Relaxed structures: CdHgBeTe3

A uniaxial stress strained CdHgBeTe3 along [1-100]. Positive strain is tensile. Indices refer to the conventional cell of the ordered crystal (P3m1). The atoms and the rest of the lattice relaxed, so that the only stress is the imposed one.

CdHgBeTe3 (P3m1), -1.5% uniaxial strain along [1-100], relaxed in PBE (GPAW):
{"group": "Cm", "cell": {"a": 7.599, "b": 4.482, "c": 11.066, "beta": 90.41}, "sites": [["Be", "2a", 0.1684, 0.5, 0.3344], ["Cd", "2a", 0.4984, 0.5, 0.0166], ["Hg", "2a", 0.3311, 0, 0.6591], ["Te", "2a", 0.0007, 0, 0.2728], ["Te", "2a", 0.1673, 0.5, 0.5535], ["Te", "2a", 0.3341, 0, 0.9136]]}

CdHgBeTe3 (P3m1), -0.75% uniaxial strain along [1-100], relaxed in PBE (GPAW):
{"group": "Cm", "cell": {"a": 7.656, "b": 4.467, "c": 11.051, "beta": 90.2}, "sites": [["Be", "2a", 0.1676, 0.5, 0.3344], ["Cd", "2a", 0.4992, 0.5, 0.0163], ["Hg", "2a", 0.3322, 0, 0.6588], ["Te", "2a", 0.0003, 0, 0.2729], ["Te", "2a", 0.167, 0.5, 0.5537], ["Te", "2a", 0.3337, 0, 0.9138]]}

CdHgBeTe3 (P3m1), +0.75% uniaxial strain along [1-100], relaxed in PBE (GPAW):
{"group": "Cm", "cell": {"a": 7.772, "b": 4.439, "c": 11.019, "beta": 90.19}, "sites": [["Be", "2a", 0.3344, 0, 0.3344], ["Cd", "2a", 0.4991, 0.5, 0.0156], ["Hg", "2a", 0.1655, 0.5, 0.6582], ["Te", "2a", 0.0003, 0, 0.2732], ["Te", "2a", 0.167, 0.5, 0.9143], ["Te", "2a", 0.3336, 0, 0.5543]]}

CdHgBeTe3 (P3m1), +1.5% uniaxial strain along [1-100], relaxed in PBE (GPAW):
{"group": "Cm", "cell": {"a": 7.83, "b": 4.426, "c": 11.003, "beta": 90.37}, "sites": [["Be", "2a", 0.3357, 0, 0.3344], ["Cd", "2a", 0.4982, 0.5, 0.0153], ["Hg", "2a", 0.1645, 0.5, 0.6579], ["Te", "2a", 0.0005, 0, 0.2733], ["Te", "2a", 0.1672, 0.5, 0.9145], ["Te", "2a", 0.3339, 0, 0.5546]]}

CdHgBeTe3 (P3m1), +1.5% uniaxial strain along [1-100], other dimensions held, relaxed in PBE (GPAW):
{"group": "Cm", "cell": {"a": 7.83, "b": 4.454, "c": 11.035, "beta": 90.0}, "sites": [["Be", "2a", 0.3355, 0, 0.3348], ["Cd", "2a", 0.4985, 0.5, 0.0151], ["Hg", "2a", 0.1644, 0.5, 0.6578], ["Te", "2a", 0.0007, 0, 0.2731], ["Te", "2a", 0.1673, 0.5, 0.9145], ["Te", "2a", 0.3335, 0, 0.5548]]}
